Relaxed structures: AgBiPCl

The amount of S in a sheet of strained AgBiPCl was varied, by putting it in place of one P atom in cells of 36 and 16 atoms. In each cell the atoms relaxed at a fixed lattice.

A sheet of AgBiPCl, under +1% of biaxial strain in its plane, relaxed in PBEsol (GPAW):
4
Lattice="3.8076 0 0 -1.9038 3.2975 0 0 0 17.5489" pbc="T T F"
Cl 0 2.198 6.629
Ag 1.904 1.099 7.884
P 0 0 9.496
Bi 0 2.198 11.069

S substituting for P in a sheet of AgBiPCl, under +1% of biaxial strain in its plane, 11.1% S, relaxed in PBEsol (GPAW):
36
Lattice="11.4228 0 0 -5.7114 9.8924 0 0 0 17.5489" pbc="T T F"
Cl 3.79 2.188 6.633
Cl 7.633 2.188 6.633
Cl -1.915 5.489 6.558
Cl 1.915 5.489 6.558
Cl 5.711 5.516 6.633
Cl 0 8.806 6.558
Cl 0 2.153 6.686
Cl -3.847 8.816 6.686
Cl 3.847 8.816 6.686
Ag 0 4.404 7.819
Ag -1.897 7.69 7.819
Ag 1.897 7.69 7.819
Ag 5.711 1.084 7.86
Ag 3.794 4.404 7.86
Ag 7.628 4.404 7.86
Ag 1.904 1.099 7.976
Ag 9.519 1.099 7.976
Ag 5.711 7.694 7.976
P 0 6.595 9.362
P 3.779 0.03 9.474
P 7.644 0.03 9.474
P 1.916 3.258 9.474
P 5.711 3.297 9.451
P 9.507 3.258 9.474
P 3.848 6.604 9.474
P 7.575 6.604 9.474
S 0 0 9.724
Bi 3.828 2.21 11.068
Bi 7.594 2.21 11.068
Bi 0 2.387 11.124
Bi -1.824 5.542 11.05
Bi 1.824 5.542 11.05
Bi 5.711 5.472 11.068
Bi -3.644 8.699 11.124
Bi 0 8.702 11.05
Bi 3.644 8.699 11.124

S substituting for P in a sheet of AgBiPCl, under +1% of biaxial strain in its plane, 25% S, spin-polarized, relaxed in PBEsol (GPAW):
16
Lattice="7.6152 0 0 -3.8076 6.5949 0 0 0 17.5489" pbc="T T F"
Cl 0 2.182 6.591
Cl -1.918 5.504 6.591
Cl 1.918 5.504 6.591
Cl 3.808 2.198 6.737
Ag 0 4.397 7.812
Ag 1.862 1.075 7.913
Ag 5.753 1.075 7.913
Ag 3.808 4.445 7.913
P -1.884 3.309 9.449
P 1.884 3.309 9.449
P 0 6.572 9.449
S 0 0 9.563
Bi 3.808 2.198 11.014
Bi 0 2.356 11.109
Bi -1.767 5.417 11.109
Bi 1.767 5.417 11.109
